Tetragonal NbMo5Ir2 from first principles

NbMo5Ir2 was derived from NbMo5Pt2 (P-4m2; itself made from Mo3Pt by substitution) by replacing Pt by Ir.

How was it computed?
Structure relaxed by r2SCAN in our DFT code. Also run on that structure: optB86b-vdW (VASP). Relaxed separately: PBEsol (our DFT code) and the machine-learned potential PET-OMat-S.

Computing times, on virtual CPUs of a shared Intel Xeon (Granite Rapids) server
Method | k-points | One run
r2SCAN (our DFT code) | 7×7×7 | 2.1 min on 1 CPU
r2SCAN (VASP) | 7×7×7 | not given
PBEsol (our DFT code) | 7×7×7 | 69 s on 1 CPU
optB86b-vdW (VASP) | 7×7×7 | not given
r2SCAN+SOC (our DFT code) | 7×7×7 | 2 min on 6 CPUs
PET-OMat-S | n/a | under 1 s on 1 CPU
One run is the wall time to compute the 8-atom cell from scratch, at fixed geometry with those k-points, plus any analysis of its bands, orbitals and charges, which differs between methods.

The density of states is a broadened average over interpolated bands, and can be 20% or more from the value at the Fermi level itself.

What does the calculation predict?
Property | r2SCAN | PBEsol | PET-OMat-S | optB86b-vdW
Formation energy (eV/atom) | −0.167 | −0.160 | −0.153 | n/a
Volume per atom (Å³) | 15.60 | 15.33 | 15.79 | n/a
Bulk modulus (GPa) | n/a | 292 | 253 | n/a
Density of states at E_F (states/eV per atom) | 1.04 | 1.12 | n/a | 1.14
Shear modulus (GPa) | n/a | 117 | 83 | n/a
Debye temperature from elasticity (K) | n/a | 403 | 344 | n/a
Highest phonon at Γ (cm⁻¹) | n/a | 322 | 309 | n/a

It has no band gap in r2SCAN, and the states at the Fermi level are mainly Mo d and Ir d.

What is known of its stability?
At 0 K, PBEsol finds an imaginary vibration in a supercell of 64 atoms, which may only come from too few k-points.

Where are the atoms?
data_NbMo5Ir2
_symmetry_space_group_name_H-M 'P-4m2'
_symmetry_Int_Tables_number 115
_cell_length_a 4.989
_cell_length_b 4.989
_cell_length_c 5.014
_cell_angle_alpha 90
_cell_angle_beta 90
_cell_angle_gamma 90
loop_
_atom_site_label
_atom_site_fract_x
_atom_site_fract_y
_atom_site_fract_z
Nb1 0 0 0
Mo1 0 0 0.5
Mo2 0.5 0.2492 0.2579
Ir1 0 0.5 0.2406